Monoclinic IrPd3 from first principles

The starting structure is that of Pd (Fm-3m), with 1/4 of the Pd replaced by Ir in one ordered arrangement.

How was it computed?
Structure relaxed by PBEsol in the program Quantum ESPRESSO. Relaxed separately: the machine-learned potential MACE-MPA-0.

Computing times, on virtual CPUs of a shared server
Method | k-points | One run
PBEsol (Quantum ESPRESSO) | 8×10×7 | 1.8 min on 16 CPUs
MACE-MPA-0 | n/a | under 1 s on 1 CPU
One run is the wall time to compute the 8-atom cell from scratch, at fixed geometry with those k-points, plus any analysis of its bands, orbitals and charges, which differs between methods.

The density of states is a broadened average over interpolated bands, and can be 20% or more from the value at the Fermi level itself.

Where are the atoms?
data_IrPd3
_symmetry_space_group_name_H-M 'P21/m'
_symmetry_Int_Tables_number 11
_cell_length_a 5.474
_cell_length_b 3.863
_cell_length_c 6.094
_cell_angle_alpha 90
_cell_angle_beta 116.58
_cell_angle_gamma 90
loop_
_atom_site_label
_atom_site_fract_x
_atom_site_fract_y
_atom_site_fract_z
Pd1 0.1839 0.25 0.1215
Pd2 0.4398 0.25 0.6287
Pd3 0.0595 0.75 0.3768
Ir1 0.6759 0.25 0.1175

What does the calculation predict?
Method | Formation energy (eV/atom) | Volume per atom (Å³) | Bulk modulus (GPa) | Density of states at E_F (states/eV per atom)
PBEsol | 0.089 | 14.41 | n/a | 1.56
MACE-MPA-0 | 0.096 | 15.04 | 198 | n/a

It has no band gap in PBEsol, and the states at the Fermi level are mainly Pd d and Ir d.

What is known of its stability?
At 0 K, MACE-MPA-0 finds no imaginary vibration in a supercell of 64 atoms. In PBEsol it is unstable against its elements.